Relaxed structures: WMoTe4

One point defect at a time was put into WMoTe4: Te vacancy (next to 3 W); Te vacancy (next to 3 Mo); Mo interstitial. The perfect cell has 24 atoms. Its lattice was held, and the atoms relaxed.

A neutral Mo interstitial in WMoTe4 (P-6m2), 24-atom cell, relaxed in rev-vdW-DF2 (VASP):
25
Lattice="7.0695 0 0 -3.5348 6.1224 0 0 0 14.0881" pbc="T T T"
Mo -1.711 3.026 0
Mo 1.799 3.043 0
Mo -3.477 6.089 0
Mo 0.058 6.093 0
Te 0.05 2 1.817
Te 3.567 2.023 1.798
Te -1.708 5.068 1.808
Te 1.828 5.08 1.817
Te 3.641 0.059 5
Te 5.313 2.939 4.998
Te 1.598 3.164 5.205
Te -3.288 5.973 5.328
W 2.236 1.216 7.044
W -0.289 1.964 7.044
Mo 3.603 3.58 7.044
W -1.163 4.747 7.044
W 1.687 5.387 7.044
Te -3.288 5.973 8.76
Te 1.598 3.164 8.883
Te 3.641 0.059 9.088
Te 5.313 2.939 9.09
Te 0.05 2 12.271
Te 3.567 2.023 12.29
Te -1.708 5.068 12.28
Te 1.828 5.08 12.271
